Relaxed structures: GaAlN2

In GaAlN2, every Al atom was replaced by Sc, Y or In. Each began in the structure of GaAlN2, and the atoms and the lattice relaxed within its symmetry.

GaAlN2 (P-3m1), unstable to distortion according to a learned potential, relaxed in HSE06+D3 (VASP):
{"group": "P-3m1", "cell": {"a": 3.285, "c": 8.875}, "sites": [["Al", "2d", "1/3", "2/3", 0.1168], ["Ga", "2d", "1/3", "2/3", 0.6359], ["N", "2d", "1/3", "2/3", 0.3633], ["N", "2d", "1/3", "2/3", 0.8838]]}

GaAlN2 (P-3m1), unstable to distortion according to a learned potential, relaxed in rev-vdW-DF2 (Quantum ESPRESSO):
{"group": "P-3m1", "cell": {"a": 3.308, "c": 9.074}, "sites": [["Al", "2d", "1/3", "2/3", 0.1163], ["Ga", "2d", "1/3", "2/3", 0.6372], ["N", "2d", "1/3", "2/3", 0.361], ["N", "2d", "1/3", "2/3", 0.8845]]}

GaAlN2 (P-3m1), unstable to distortion according to a learned potential, relaxed in r2SCAN+D3(BJ) (VASP):
{"group": "P-3m1", "cell": {"a": 3.294, "c": 8.834}, "sites": [["Al", "2d", "1/3", "2/3", 0.117], ["Ga", "2d", "1/3", "2/3", 0.6357], ["N", "2d", "1/3", "2/3", 0.3631], ["N", "2d", "1/3", "2/3", 0.8838]]}

GaAlN2 (P-3m1), unstable to distortion according to a learned potential, relaxed in SCAN+rVV10 (VASP):
{"group": "P-3m1", "cell": {"a": 3.291, "c": 8.864}, "sites": [["Al", "2d", "1/3", "2/3", 0.117], ["Ga", "2d", "1/3", "2/3", 0.6356], ["N", "2d", "1/3", "2/3", 0.3627], ["N", "2d", "1/3", "2/3", 0.8838]]}

GaScN2 (P-3m1), relaxed in HSE06+D3 (VASP):
{"group": "P-3m1", "cell": {"a": 3.572, "c": 8.715}, "sites": [["Ga", "2d", "1/3", "2/3", 0.6214], ["N", "2d", "1/3", "2/3", 0.3848], ["N", "2d", "1/3", "2/3", 0.8721], ["Sc", "2d", "1/3", "2/3", 0.1327]]}

GaScN2 (P-3m1), relaxed in rev-vdW-DF2 (Quantum ESPRESSO):
{"group": "P-3m1", "cell": {"a": 3.588, "c": 8.814}, "sites": [["Ga", "2d", "1/3", "2/3", 0.6223], ["N", "2d", "1/3", "2/3", 0.3844], ["N", "2d", "1/3", "2/3", 0.875], ["Sc", "2d", "1/3", "2/3", 0.1316]]}

GaScN2 (P-3m1), relaxed in r2SCAN+D3(BJ) (VASP):
{"group": "P-3m1", "cell": {"a": 3.583, "c": 8.733}, "sites": [["Ga", "2d", "1/3", "2/3", 0.6213], ["N", "2d", "1/3", "2/3", 0.3854], ["N", "2d", "1/3", "2/3", 0.8722], ["Sc", "2d", "1/3", "2/3", 0.1329]]}

GaScN2 (P-3m1), relaxed in SCAN+rVV10 (VASP):
{"group": "P-3m1", "cell": {"a": 3.59, "c": 8.723}, "sites": [["Ga", "2d", "1/3", "2/3", 0.6204], ["N", "2d", "1/3", "2/3", 0.3853], ["N", "2d", "1/3", "2/3", 0.8723], ["Sc", "2d", "1/3", "2/3", 0.1324]]}

GaYN2 (P-3m1), unstable to distortion according to a learned potential, relaxed in HSE06+D3 (VASP) (doubtful: two programs disagree under rev-vdW-DF2):
{"group": "P-3m1", "cell": {"a": 3.842, "c": 8.813}, "sites": [["Ga", "2d", "1/3", "2/3", 0.6163], ["N", "2d", "1/3", "2/3", 0.396], ["N", "2d", "1/3", "2/3", 0.8594], ["Y", "2d", "1/3", "2/3", 0.1441]]}

GaYN2 (P-3m1), unstable to distortion according to a learned potential, relaxed in rev-vdW-DF2 (Quantum ESPRESSO) (doubtful: two programs disagree under rev-vdW-DF2):
{"group": "P-3m1", "cell": {"a": 3.871, "c": 8.902}, "sites": [["Ga", "2d", "1/3", "2/3", 0.6172], ["N", "2d", "1/3", "2/3", 0.3961], ["N", "2d", "1/3", "2/3", 0.8633], ["Y", "2d", "1/3", "2/3", 0.1435]]}

GaYN2 (P-3m1), unstable to distortion according to a learned potential, relaxed in r2SCAN+D3(BJ) (VASP) (doubtful: two programs disagree under rev-vdW-DF2):
{"group": "P-3m1", "cell": {"a": 3.856, "c": 8.852}, "sites": [["Ga", "2d", "1/3", "2/3", 0.6164], ["N", "2d", "1/3", "2/3", 0.3963], ["N", "2d", "1/3", "2/3", 0.8599], ["Y", "2d", "1/3", "2/3", 0.1441]]}

GaYN2 (P-3m1), unstable to distortion according to a learned potential, relaxed in SCAN+rVV10 (VASP):
{"group": "P-3m1", "cell": {"a": 3.858, "c": 8.852}, "sites": [["Ga", "2d", "1/3", "2/3", 0.6165], ["N", "2d", "1/3", "2/3", 0.3962], ["N", "2d", "1/3", "2/3", 0.8602], ["Y", "2d", "1/3", "2/3", 0.1439]]}

GaInN2 (P-3m1), unstable to distortion according to a learned potential, relaxed in HSE06+D3 (VASP):
{"group": "P-3m1", "cell": {"a": 3.564, "c": 9.373}, "sites": [["Ga", "2d", "1/3", "2/3", 0.6123], ["In", "2d", "1/3", "2/3", 0.1367], ["N", "2d", "1/3", "2/3", 0.3893], ["N", "2d", "1/3", "2/3", 0.8583]]}

GaInN2 (P-3m1), unstable to distortion according to a learned potential, relaxed in rev-vdW-DF2 (Quantum ESPRESSO):
{"group": "P-3m1", "cell": {"a": 3.592, "c": 9.53}, "sites": [["Ga", "2d", "1/3", "2/3", 0.6122], ["In", "2d", "1/3", "2/3", 0.1367], ["N", "2d", "1/3", "2/3", 0.3896], ["N", "2d", "1/3", "2/3", 0.8574]]}

GaInN2 (P-3m1), unstable to distortion according to a learned potential, relaxed in r2SCAN+D3(BJ) (VASP):
{"group": "P-3m1", "cell": {"a": 3.582, "c": 9.356}, "sites": [["Ga", "2d", "1/3", "2/3", 0.6122], ["In", "2d", "1/3", "2/3", 0.1366], ["N", "2d", "1/3", "2/3", 0.3895], ["N", "2d", "1/3", "2/3", 0.8576]]}

GaInN2 (P-3m1), unstable to distortion according to a learned potential, relaxed in SCAN+rVV10 (VASP):
{"group": "P-3m1", "cell": {"a": 3.581, "c": 9.352}, "sites": [["Ga", "2d", "1/3", "2/3", 0.6117], ["In", "2d", "1/3", "2/3", 0.1359], ["N", "2d", "1/3", "2/3", 0.3895], ["N", "2d", "1/3", "2/3", 0.8573]]}

GaScN2 (P-3m1), held on the lattice of GaAlN2, relaxed in HSE06+D3 (VASP):
{"group": "P-3m1", "cell": {"a": 3.285, "c": 8.877}, "sites": [["Ga", "2d", "1/3", "2/3", 0.624], ["N", "2d", "1/3", "2/3", 0.3808], ["N", "2d", "1/3", "2/3", 0.8768], ["Sc", "2d", "1/3", "2/3", 0.1308]]}

GaScN2 (P-3m1), held on the lattice of GaAlN2, relaxed in rev-vdW-DF2 (Quantum ESPRESSO):
{"group": "P-3m1", "cell": {"a": 3.308, "c": 9.074}, "sites": [["Ga", "2d", "1/3", "2/3", 0.6255], ["N", "2d", "1/3", "2/3", 0.3796], ["N", "2d", "1/3", "2/3", 0.8801], ["Sc", "2d", "1/3", "2/3", 0.1299]]}

GaScN2 (P-3m1), held on the lattice of GaAlN2, relaxed in r2SCAN+D3(BJ) (VASP):
{"group": "P-3m1", "cell": {"a": 3.294, "c": 8.831}, "sites": [["Ga", "2d", "1/3", "2/3", 0.6238], ["N", "2d", "1/3", "2/3", 0.3818], ["N", "2d", "1/3", "2/3", 0.8769], ["Sc", "2d", "1/3", "2/3", 0.1313]]}

GaScN2 (P-3m1), held on the lattice of GaAlN2, relaxed in SCAN+rVV10 (VASP):
{"group": "P-3m1", "cell": {"a": 3.291, "c": 8.865}, "sites": [["Ga", "2d", "1/3", "2/3", 0.6242], ["N", "2d", "1/3", "2/3", 0.3817], ["N", "2d", "1/3", "2/3", 0.8776], ["Sc", "2d", "1/3", "2/3", 0.1318]]}
